Computed properties of RuNi3Al4 (P4/mmm)

The starting structure is that of RuCoAl2 (P4/mmm), with half of the Ru replaced by Ni and Co replaced by Ni in one ordered arrangement.

r2SCAN: meta-GGA DFT (our DFT code), gave the structure
HSE06: hybrid DFT (our DFT code), relaxed for itself
PBEsol: plane-wave DFT (our DFT code), relaxed for itself

Computing times, on virtual CPUs of a shared AMD EPYC server
Method | k-points | One run
r2SCAN (our DFT code) | 13×7×7 | 40 s on 1 CPU
r2SCAN (VASP) | 13×7×7 | not given
PBEsol (our DFT code) | 13×7×7 | 32 s on 1 CPU
r2SCAN+SOC (VASP) | 13×7×7 | not given
rSCAN (GPAW) | 13×7×7 | not given
mBEEF (VASP) | 13×7×7 | not given
N12-SX (VASP) | 10×6×6 | not given
HSE06 (our DFT code) | 11×6×6 | 47 s on 4 CPUs
RPA@r2SCAN (VASP) | n/a | not given
One run is the wall time to compute the 8-atom cell from scratch, at fixed geometry with those k-points, plus any analysis of its bands, orbitals and charges, which differs between methods. N12-SX (VASP) takes its exact exchange from every second k-point along each axis. The RPA's time for a cell covers about twenty starts of its program, on the primitive cell and several k-meshes, which count as one run.

The properties listed below are for a state with no moment on Ni. HSE06 tends to make a metal's bands too wide and its moments too large, so a GGA is often nearer to measurement. The density of states is a broadened average over interpolated bands, and can be 20% or more from the value at the Fermi level itself.

Property | Method and value
Formation energy (eV/atom) | r2SCAN gives −0.719, HSE06 gives −0.797, PBEsol gives −0.689
Volume per atom (Å³) | r2SCAN gives 12.15, HSE06 gives 12.12, PBEsol gives 12.11
Bulk modulus (GPa) | HSE06 gives 185, PBEsol gives 185
Density of states at E_F (states/eV per atom) | r2SCAN gives 0.34, HSE06 gives 0.26, PBEsol gives 0.36
Shear modulus (GPa) | HSE06 gives 97, PBEsol gives 97
Debye temperature from elasticity (K) | HSE06 gives 555, PBEsol gives 554

It has no band gap in r2SCAN. It has none in N12-SX or HSE06 either.

At 0 K, r2SCAN finds no imaginary vibration at the zone centre. The RPA's numerical error is about 5 meV per atom in a crystal with a clear gap and 15 in one without, or at times three times that, so it doesn't resolve smaller differences. Its formation energies count from magnetic elements whose own energies can be 0.1 to 0.2 eV per atom off. In RPA@r2SCAN (VASP), at the r2SCAN geometry, this crystal's formation energy from the elements is −0.651 eV/atom.

The crystal is tetragonal, P4/mmm (No. 123), with a = 5.725 Å, c = 2.965 Å. Its sites are Al 4j (0.247, 0.247, 0); Ni 2e (0, 1/2, 1/2), 1b (0, 0, 1/2); Ru 1d (1/2, 1/2, 1/2).